Relaxed structures: Ge3Si4

The amount of P in Ge3Si4 was varied, by putting it in place of one Si atom (site 3 of 8) in cells of 28 and 14 atoms. In each cell the atoms and the lattice relaxed.

Ge3Si4 (Cm), relaxed in r2SCAN (VASP):
{"group": "Cm", "cell": {"a": 12.963, "b": 3.912, "c": 11.723, "beta": 95.75}, "sites": [["Ge", "2a", 0.0749, 0, 0.7851], ["Ge", "2a", 0.1427, 0.5, 0.0712], ["Ge", "2a", 0.2139, 0, 0.3583], ["Ge", "2a", 0.3915, 0.5, 0.8219], ["Ge", "2a", 0.4277, 0.5, 0.2131], ["Ge", "2a", 0.4992, 0, 0.5002], ["Si", "2a", 0.0346, 0, 0.3924], ["Si", "2a", 0.1098, 0.5, 0.6773], ["Si", "2a", 0.1812, 0, 0.9647], ["Si", "2a", 0.2493, 0.5, 0.2506], ["Si", "2a", 0.2851, 0.5, 0.6414], ["Si", "2a", 0.3205, 0, 0.5385], ["Si", "2a", 0.3567, 0, 0.9304], ["Si", "2a", 0.463, 0, 0.1049]]}

Ge3Si4 (Cm), relaxed in PBE (GPAW):
{"group": "Cm", "cell": {"a": 13.11, "b": 3.957, "c": 11.857, "beta": 95.74}, "sites": [["Ge", "2a", 0.0754, 0, 0.785], ["Ge", "2a", 0.1428, 0.5, 0.071], ["Ge", "2a", 0.2139, 0, 0.3587], ["Ge", "2a", 0.3914, 0.5, 0.8219], ["Ge", "2a", 0.4276, 0.5, 0.2128], ["Ge", "2a", 0.499, 0, 0.5003], ["Si", "2a", 0.0343, 0, 0.3924], ["Si", "2a", 0.1104, 0.5, 0.677], ["Si", "2a", 0.1818, 0, 0.9647], ["Si", "2a", 0.2491, 0.5, 0.2508], ["Si", "2a", 0.2849, 0.5, 0.6412], ["Si", "2a", 0.3202, 0, 0.5392], ["Si", "2a", 0.3566, 0, 0.9306], ["Si", "2a", 0.4627, 0, 0.1043]]}

Ge3Si4 (Cm), relaxed in rev-vdW-DF2 (VASP):
{"group": "Cm", "cell": {"a": 13.075, "b": 3.946, "c": 11.825, "beta": 95.74}, "sites": [["Ge", "2a", 0.0756, 0, 0.785], ["Ge", "2a", 0.1427, 0.5, 0.071], ["Ge", "2a", 0.2139, 0, 0.3589], ["Ge", "2a", 0.3913, 0.5, 0.8219], ["Ge", "2a", 0.4275, 0.5, 0.2126], ["Ge", "2a", 0.4989, 0, 0.5003], ["Si", "2a", 0.0342, 0, 0.3923], ["Si", "2a", 0.1106, 0.5, 0.6769], ["Si", "2a", 0.182, 0, 0.9648], ["Si", "2a", 0.2491, 0.5, 0.2508], ["Si", "2a", 0.2849, 0.5, 0.6411], ["Si", "2a", 0.3202, 0, 0.5395], ["Si", "2a", 0.3566, 0, 0.9307], ["Si", "2a", 0.4626, 0, 0.104]]}

P substituting for Si (site 3 of 8) in Ge3Si4 (Cm), 6.25% P, relaxed in r2SCAN (VASP):
28
Lattice="-6.4471 1.9343 0.0038 0.0336 7.8486 0.0177 1.1558 -3.9456 -11.6274" pbc="T T T"
Si -1.187 -0.043 -11.197
Si -1.178 3.896 -11.211
Si -3.497 -0.029 -10.802
Si -3.501 3.883 -10.828
Ge -4.086 1.93 -9.564
Ge -4.072 5.849 -9.562
Ge -0.045 -0.027 -9.103
Ge -0.043 3.897 -9.101
Si -0.64 -1.99 -7.871
Si -0.618 1.936 -7.855
Si -2.923 1.945 -7.458
Si -2.913 5.85 -7.449
Si -3.513 -0.027 -6.286
Si -3.492 3.898 -6.256
Ge -5.84 3.885 -5.779
Ge -5.83 7.807 -5.791
Si 0.005 -0.02 -4.557
Si 0.023 3.921 -4.543
Ge -2.353 -0.012 -4.181
Ge -2.345 3.903 -4.15
Si -2.907 1.935 -2.905
Si -2.881 5.879 -2.91
Ge -5.258 1.975 -2.467
Ge -5.237 5.825 -2.452
Si -5.838 3.9 -1.179
P -5.805 7.825 -1.207
Ge -1.748 1.952 -0.818
Ge -1.736 5.866 -0.802

P substituting for Si (site 3 of 8) in Ge3Si4 (Cm), 6.25% P, relaxed in PBE (GPAW):
28
Lattice="-6.5237 1.9578 0.0062 0.0329 7.9403 0.0189 1.1738 -3.9933 -11.7645" pbc="T T T"
Si -1.206 -0.046 -11.327
Si -1.199 3.94 -11.339
Si -3.538 3.928 -10.954
Si -3.533 -0.029 -10.93
Ge -4.132 1.952 -9.673
Ge -4.119 5.918 -9.671
Ge -0.05 -0.028 -9.206
Ge -0.048 3.942 -9.204
Si -0.654 -2.014 -7.959
Si -0.631 1.958 -7.943
Si -2.954 1.968 -7.542
Si -2.944 5.918 -7.532
Si -3.548 -0.028 -6.369
Si -3.527 3.943 -6.337
Ge -5.926 -0.043 -5.876
Ge -5.904 3.93 -5.846
Si 0.011 -0.022 -4.611
Si 0.03 3.966 -4.595
Ge -2.378 -0.014 -4.236
Ge -2.368 3.948 -4.204
Si -2.939 1.958 -2.943
Si -2.911 5.946 -2.944
Ge -5.316 2 -2.492
Ge -5.295 5.892 -2.475
Si -5.905 3.946 -1.184
P -5.873 7.918 -1.213
Ge -1.771 1.975 -0.826
Ge -1.761 5.935 -0.806

P substituting for Si (site 3 of 8) in Ge3Si4 (Cm), 6.25% P, relaxed in rev-vdW-DF2 (VASP):
28
Lattice="-6.5048 1.9536 0.0048 0.0336 7.9258 0.0177 1.1681 -3.9842 -11.7258" pbc="T T T"
Si -1.206 -0.044 -11.29
Si -1.2 3.935 -11.305
Si -3.523 -0.028 -10.894
Si -3.53 3.922 -10.924
Ge -4.12 1.951 -9.644
Ge -4.107 5.907 -9.643
Ge -0.053 -0.027 -9.173
Ge -0.053 3.935 -9.173
Si -0.657 -2.01 -7.932
Si -0.632 1.956 -7.914
Si -2.946 1.966 -7.517
Si -2.937 5.907 -7.508
Si -3.539 -0.027 -6.356
Si -3.517 3.937 -6.322
Ge -5.886 3.923 -5.826
Ge -5.875 7.883 -5.84
Si 0.01 -0.022 -4.595
Si 0.03 3.96 -4.58
Ge -2.374 -0.013 -4.227
Ge -2.362 3.941 -4.193
Si -2.929 1.954 -2.936
Si -2.901 5.937 -2.939
Ge -5.301 2 -2.484
Ge -5.278 5.879 -2.466
Si -5.886 3.939 -1.176
P -5.854 7.905 -1.212
Ge -1.765 1.971 -0.823
Ge -1.756 5.924 -0.805

P substituting for Si (site 3 of 8) in Ge3Si4 (Cm), 12.5% P, relaxed in r2SCAN (VASP):
14
Lattice="0 -3.9289 0 6.4758 1.9645 -0.0124 -1.1997 0 11.5397" pbc="T T T"
Si 4.11 -1.964 0.403
Si 1.803 -1.964 0.769
Ge 1.172 0 1.997
Ge 5.235 -1.964 2.505
Si 4.642 0 3.737
Si 2.337 0 4.108
Si 1.748 -1.964 5.284
Ge -0.596 -1.964 5.803
Si 5.274 -1.964 7.02
Ge 2.907 -1.964 7.381
Si 2.37 0 8.638
Ge 0.022 0 9.107
P -0.559 -1.964 10.332
Ge 3.528 0 10.727

P substituting for Si (site 3 of 8) in Ge3Si4 (Cm), 12.5% P, relaxed in PBE (GPAW):
14
Lattice="0 -3.9815 0 6.5518 1.9908 -0.0113 -1.2114 0 11.6772" pbc="T T T"
Si 4.151 -1.991 0.407
Si 1.828 -1.991 0.782
Ge 1.189 0 2.027
Ge 5.289 -1.991 2.537
Si 4.69 0 3.781
Si 2.369 0 4.165
Si 1.776 -1.991 5.339
Ge -0.599 -1.991 5.867
Si 5.339 -1.991 7.1
Ge 2.943 -1.991 7.466
Si 2.404 0 8.738
Ge 0.025 0 9.215
P -0.561 -1.991 10.465
Ge 3.567 0 10.859

P substituting for Si (site 3 of 8) in Ge3Si4 (Cm), 12.5% P, relaxed in rev-vdW-DF2 (VASP):
14
Lattice="0 -3.9724 0 6.534 1.9862 -0.018 -1.2201 0 11.6462" pbc="T T T"
Si 4.135 -1.986 0.403
Si 1.82 -1.986 0.776
Ge 1.18 0 2.016
Ge 5.267 -1.986 2.53
Si 4.668 0 3.77
Si 2.356 0 4.15
Si 1.765 -1.986 5.316
Ge -0.6 -1.986 5.854
Si 5.321 -1.986 7.077
Ge 2.929 -1.986 7.438
Si 2.396 0 8.709
Ge 0.023 0 9.189
P -0.57 -1.986 10.437
Ge 3.547 0 10.831
